Relaxed structures: Sn2Ge5Si

In Sn2Ge5Si, one Sn atom in 8 (next to 1 Ge and 3 Si) was replaced by P or Sb. All runs used one cell of 32 atoms, in which the atoms and the lattice relaxed.

Sn2Ge5Si (P3m1), relaxed in PBE (GPAW):
{"group": "P3m1", "cell": {"a": 4.212, "c": 13.764}, "sites": [["Ge", "1a", 0, 0, 0.0935], ["Ge", "1a", 0, 0, 0.5988], ["Ge", "1b", "1/3", "2/3", 0.1494], ["Ge", "1b", "1/3", "2/3", 0.3314], ["Ge", "1c", "2/3", "1/3", 0.6546], ["Si", "1a", 0, 0, 0.9171], ["Sn", "1a", 0, 0, 0.4042], ["Sn", "1c", "2/3", "1/3", 0.8509]]}

P substituting for Sn (next to 1 Ge and 3 Si) in Sn2Ge5Si (P3m1), 1 in 8, relaxed in PBE (GPAW):
{"group": "P3m1", "cell": {"a": 8.384, "c": 13.645}, "sites": [["Ge", "1a", 0, 0, 0.6645], ["Ge", "1b", "1/3", "2/3", 0.1413], ["Ge", "1b", "1/3", "2/3", 0.3304], ["Ge", "1c", "2/3", "1/3", 0.0956], ["Ge", "1c", "2/3", "1/3", 0.5971], ["Ge", "3d", 0.1633, 0.3265, 0.0907], ["Ge", "3d", 0.167, 0.3341, 0.6026], ["Ge", "3d", 0.3325, 0.1662, 0.3332], ["Ge", "3d", 0.3331, 0.1666, 0.1501], ["Ge", "3d", 0.501, 0.002, 0.6542], ["P", "1a", 0, 0, 0.8542], ["Si", "1c", "2/3", "1/3", 0.9193], ["Si", "3d", 0.1569, 0.3139, 0.9123], ["Sn", "1c", "2/3", "1/3", 0.4026], ["Sn", "3d", 0.166, 0.3321, 0.4054], ["Sn", "3d", 0.5017, 0.0034, 0.8499]]}

Sb substituting for Sn (next to 1 Ge and 3 Si) in Sn2Ge5Si (P3m1), 1 in 8, relaxed in PBE (GPAW):
{"group": "P3m1", "cell": {"a": 8.446, "c": 13.752}, "sites": [["Ge", "1a", 0, 0, 0.6492], ["Ge", "1b", "1/3", "2/3", 0.148], ["Ge", "1b", "1/3", "2/3", 0.3323], ["Ge", "1c", "2/3", "1/3", 0.0947], ["Ge", "1c", "2/3", "1/3", 0.5973], ["Ge", "3d", 0.1656, 0.3313, 0.0951], ["Ge", "3d", 0.1684, 0.3368, 0.5985], ["Ge", "3d", 0.3334, 0.1667, 0.3333], ["Ge", "3d", 0.334, 0.167, 0.1504], ["Ge", "3d", 0.5005, 0.0009, 0.6534], ["Sb", "1a", 0, 0, 0.8519], ["Si", "1c", "2/3", "1/3", 0.9187], ["Si", "3d", 0.169, 0.3381, 0.9185], ["Sn", "1c", "2/3", "1/3", 0.403], ["Sn", "3d", 0.1665, 0.3329, 0.4032], ["Sn", "3d", 0.5015, 0.003, 0.8494]]}
